Relaxed structures: SnSi5C4Ge2

The amount of Ga in SnSi5C4Ge2 was varied, by putting it in place of one Si atom (site 3 of 5) in cells of 48 and 12 atoms. In each cell the atoms and the lattice relaxed.

Ga substituting for Si (site 3 of 5) in SnSi5C4Ge2 (P3m1), 5% Ga, relaxed in PBE:
{"group": "P3m1", "cell": {"a": 6.852, "c": 17.395}, "sites": [["C", "1a", 0, 0, 0.4664], ["C", "1b", "1/3", "2/3", 0.3176], ["C", "1b", "1/3", "2/3", 0.9454], ["C", "1c", "2/3", "1/3", 0.6035], ["C", "3d", 0.1682, 0.3364, 0.6036], ["C", "3d", 0.3305, 0.1653, 0.9439], ["C", "3d", 0.3529, 0.1765, 0.316], ["C", "3d", 0.5006, 0.0012, 0.4595], ["Ga", "1a", 0, 0, 0.3479], ["Ge", "1a", 0, 0, 0.7695], ["Ge", "1c", "2/3", "1/3", 0.1375], ["Ge", "3d", 0.1654, 0.3307, 0.1452], ["Ge", "3d", 0.5001, 0.0003, 0.7727], ["Si", "1a", 0, 0, 0.6313], ["Si", "1b", "1/3", "2/3", 0.2088], ["Si", "1b", "1/3", "2/3", 0.8379], ["Si", "1c", "2/3", "1/3", 0.4925], ["Si", "3d", 0.0013, 0.5006, 0.6345], ["Si", "3d", 0.1654, 0.3307, 0.4927], ["Si", "3d", 0.3299, 0.1649, 0.8366], ["Si", "3d", 0.342, 0.171, 0.2085], ["Si", "3d", 0.5038, 0.0077, 0.3496], ["Sn", "1c", "2/3", "1/3", 0.9885], ["Sn", "3d", 0.1666, 0.3332, 0.9933]]}

Ga substituting for Si (site 3 of 5) in SnSi5C4Ge2 (P3m1), 20% Ga, relaxed in PBE (doubtful):
12
Lattice="1.7107 0 2.963 -3.4214 0 0 0 -17.6844 0" pbc="T T T"
Sn 0 -17.52 0
C 0 -10.711 0
Si 0 -8.746 0
Ge 0 -2.486 0
C -1.711 -16.669 0.988
Si -1.711 -14.812 0.988
C -1.711 -5.531 0.988
Si -1.711 -3.744 0.988
Ge 0 -13.611 1.975
Si 0 -11.164 1.975
C 0 -8.278 1.975
Ga 0 -6.164 1.975
